Relaxed structures: SrCa2Au3

Films of SrCa2Au3 with (110) faces were cut to different thicknesses. Each has the bulk's composition, and bare surfaces. The in-plane lattice was held at the bulk's, and all atoms relaxed.

SrCa2Au3 (P4/mmm), relaxed in PBEsol:
{"group": "P4/mmm", "cell": {"a": 3.63, "c": 10.869}, "sites": [["Au", "1d", 0.5, 0.5, 0.5], ["Au", "2h", 0.5, 0.5, 0.1857], ["Ca", "2g", 0, 0, 0.3396], ["Sr", "1a", 0, 0, 0]]}

The (110) surface of SrCa2Au3 (P4/mmm), 5.1 Å film, relaxed in r2SCAN:
12
Lattice="10.9835 0 0 0 5.1939 0 0 0 15.5745" pbc="T T F"
Sr 0 2.597 6.309
Ca 3.717 2.597 6.414
Ca 7.266 2.597 6.414
Au 1.992 0 6.832
Au 5.492 0 6.797
Au 8.992 0 6.832
Au 1.992 2.597 8.743
Au 8.992 2.597 8.743
Au 5.492 2.597 8.777
Ca 3.717 0 9.161
Ca 7.266 0 9.161
Sr 0 0 9.266

The (110) surface of SrCa2Au3 (P4/mmm), 5.1 Å film, relaxed in PBEsol:
12
Lattice="10.8688 0 0 0 5.134 0 0 0 15.5745" pbc="T T F"
Sr 0 2.567 6.319
Ca 3.68 2.567 6.395
Ca 7.189 2.567 6.395
Au 5.434 0 6.844
Au 1.98 0 6.874
Au 8.889 0 6.874
Au 1.98 2.567 8.7
Au 5.434 2.567 8.731
Au 8.889 2.567 8.7
Ca 3.68 0 9.179
Ca 7.189 0 9.179
Sr 0 0 9.256

The (110) surface of SrCa2Au3 (P4/mmm), 7.7 Å film, relaxed in r2SCAN:
18
Lattice="10.9835 0 0 0 5.1939 0 0 0 18.1489" pbc="T T F"
Sr 0 2.597 6.324
Au 2.031 0 6.63
Au 8.952 0 6.63
Ca 3.713 2.597 6.558
Ca 7.271 2.597 6.558
Au 5.492 0 6.663
Sr 0 0 9.074
Ca 3.718 0 9.074
Ca 7.265 0 9.074
Au 1.973 2.597 9.074
Au 5.492 2.597 9.074
Au 9.011 2.597 9.074
Au 2.031 0 11.519
Au 5.492 0 11.486
Au 8.952 0 11.519
Ca 3.713 2.597 11.591
Ca 7.271 2.597 11.591
Sr 0 2.597 11.825

The (110) surface of SrCa2Au3 (P4/mmm), 7.7 Å film, relaxed in PBEsol:
18
Lattice="10.8688 0 0 0 5.134 0 0 0 18.1489" pbc="T T F"
Sr 0 2.567 6.366
Ca 3.673 2.567 6.566
Ca 7.196 2.567 6.566
Au 2.015 0 6.673
Au 5.434 0 6.691
Au 8.853 0 6.673
Sr 0 0 9.074
Ca 3.682 0 9.074
Ca 7.186 0 9.074
Au 1.958 2.567 9.074
Au 5.434 2.567 9.074
Au 8.911 2.567 9.074
Au 2.015 0 11.476
Au 5.434 0 11.458
Au 8.853 0 11.476
Ca 3.673 2.567 11.583
Ca 7.196 2.567 11.583
Sr 0 2.567 11.782

The (110) surface of SrCa2Au3 (P4/mmm), 10.3 Å film, relaxed in r2SCAN:
24
Lattice="10.9835 0 0 0 5.1939 0 0 0 20.7234" pbc="T T F"
Sr 0 2.597 6.238
Ca 3.727 2.597 6.445
Ca 7.256 2.597 6.445
Au 2.06 0 6.693
Au 5.492 0 6.743
Au 8.924 0 6.693
Au 1.981 2.597 8.836
Au 9.003 2.597 8.836
Au 5.492 2.597 8.915
Sr 0 0 9.084
Ca 3.709 0 9.171
Ca 7.274 0 9.171
Sr 0 2.597 11.639
Ca 3.709 2.597 11.553
Ca 7.274 2.597 11.553
Au 5.492 0 11.809
Au 1.981 0 11.887
Au 9.003 0 11.887
Au 2.06 2.597 14.031
Au 5.492 2.597 13.981
Au 8.924 2.597 14.031
Ca 3.727 0 14.279
Ca 7.256 0 14.279
Sr 0 0 14.485

The (110) surface of SrCa2Au3 (P4/mmm), 10.3 Å film, relaxed in PBEsol:
24
Lattice="10.8688 0 0 0 5.134 0 0 0 20.7234" pbc="T T F"
Sr 0 2.567 6.282
Ca 3.689 2.567 6.442
Ca 7.18 2.567 6.442
Au 2.049 0 6.762
Au 5.434 0 6.798
Au 8.819 0 6.762
Au 1.968 2.567 8.816
Au 8.901 2.567 8.816
Au 5.434 2.567 8.882
Sr 0 0 9.111
Ca 3.674 0 9.196
Ca 7.195 0 9.196
Ca 3.674 2.567 11.528
Ca 7.195 2.567 11.528
Sr 0 2.567 11.612
Au 5.434 0 11.841
Au 1.968 0 11.907
Au 8.901 0 11.907
Au 5.434 2.567 13.926
Au 2.049 2.567 13.961
Au 8.819 2.567 13.961
Ca 3.689 0 14.282
Ca 7.18 0 14.282
Sr 0 0 14.441

The (110) surface of SrCa2Au3 (P4/mmm), 12.9 Å film, relaxed in r2SCAN:
30
Lattice="10.9835 0 0 0 5.1939 0 0 0 23.2979" pbc="T T F"
Sr 0 2.597 6.23
Ca 3.726 2.597 6.479
Ca 7.257 2.597 6.479
Au 2.064 0 6.647
Au 8.919 0 6.647
Au 5.492 0 6.719
Au 1.985 2.597 8.905
Au 8.998 2.597 8.905
Sr 0 0 9.021
Au 5.492 2.597 8.987
Ca 3.713 0 9.127
Ca 7.271 0 9.127
Au 1.983 0 11.649
Au 5.492 0 11.649
Au 9 0 11.649
Sr 0 2.597 11.649
Ca 3.705 2.597 11.649
Ca 7.278 2.597 11.649
Ca 3.713 0 14.171
Ca 7.271 0 14.171
Sr 0 0 14.277
Au 5.492 2.597 14.311
Au 1.985 2.597 14.393
Au 8.998 2.597 14.393
Au 5.492 0 16.579
Au 2.064 0 16.651
Au 8.919 0 16.651
Ca 3.726 2.597 16.819
Ca 7.257 2.597 16.819
Sr 0 2.597 17.068

The (110) surface of SrCa2Au3 (P4/mmm), 12.9 Å film, relaxed in PBEsol:
30
Lattice="10.8688 0 0 0 5.134 0 0 0 23.2979" pbc="T T F"
Sr 0 2.567 6.295
Ca 3.688 2.567 6.502
Ca 7.181 2.567 6.502
Au 2.05 0 6.722
Au 8.819 0 6.722
Au 5.434 0 6.778
Au 1.968 2.567 8.914
Au 8.9 2.567 8.914
Au 5.434 2.567 8.991
Sr 0 0 9.056
Ca 3.675 0 9.156
Ca 7.194 0 9.156
Au 1.959 0 11.649
Au 5.434 0 11.649
Au 8.91 0 11.649
Sr 0 2.567 11.649
Ca 3.664 2.567 11.649
Ca 7.204 2.567 11.649
Ca 3.675 0 14.142
Ca 7.194 0 14.142
Sr 0 0 14.242
Au 5.434 2.567 14.307
Au 1.968 2.567 14.384
Au 8.9 2.567 14.384
Au 5.434 0 16.52
Au 2.05 0 16.576
Au 8.819 0 16.576
Ca 3.688 2.567 16.796
Ca 7.181 2.567 16.796
Sr 0 2.567 17.003
